Crystal record: Cr2TiW2N5 (P3m1)

This crystal was derived from Cr2TiW2N5 (P3m1; itself made from WN by substitution) by rearranging the Ti and Cr atoms into a pattern of space group P3m1.

We optimised the atoms and lattice with plane-wave PBEsol in VASP, keeping the symmetry. We then ran r2SCAN (VASP) on the result. For comparison we relaxed it with the machine-learned potential PET-OMat-S.

Computing times, on virtual CPUs of a shared Intel Xeon server
Method | k-points | One run
PBEsol (VASP) | 13×13×1 | 5.8 min on 16 CPUs
r2SCAN (VASP) | 13×13×1 | 10 min on 16 CPUs
PET-OMat-S | n/a | under 1 s on 1 CPU
One run is the wall time to compute the 20-atom cell from scratch, at fixed geometry with those k-points, plus any analysis of its bands, orbitals and charges, which differs between methods.

The spins were started parallel, and another order may lie lower.

The crystal is trigonal (P3m1). Its primitive cell in extended XYZ format, in Å:
20
Lattice="2.7972 0 0 -1.3986 2.4225 0 0 0 27.0251" pbc="T T T"
N 1.399 0.807 26.857
N 1.399 0.807 13.549
N 1.399 0.807 2.699
N 1.399 0.807 16.195
N 1.399 0.807 5.424
N 1.399 0.807 18.971
N 1.399 0.807 8.259
N 1.399 0.807 21.544
N 1.399 0.807 10.793
N 1.399 0.807 24.111
Ti 0 0 6.882
Ti 0 0 1.257
Cr 0 0 20.29
Cr 0 0 14.884
Cr 0 0 9.478
Cr 0 0 22.777
W 0 0 4.063
W 0 0 17.579
W 0 0 12.179
W 0 0 25.485

At 0 K, PET-OMat-S finds no imaginary vibration in a supercell of 80 atoms.

Formation energy (eV/atom): PBEsol gives −0.806, PET-OMat-S gives −0.677
Spin moment per atom (μB): PBEsol gives 0.04, r2SCAN gives 0.26
Volume per atom (Å³): PBEsol gives 9.16, PET-OMat-S gives 9.54
Bulk modulus (GPa): PET-OMat-S gives 229

It has no band gap in PBEsol, and the states at the Fermi level are mainly Cr d. PBEsol+DMFT in the program w2dynamics has no result, as it moved more charge than its fixed density allows.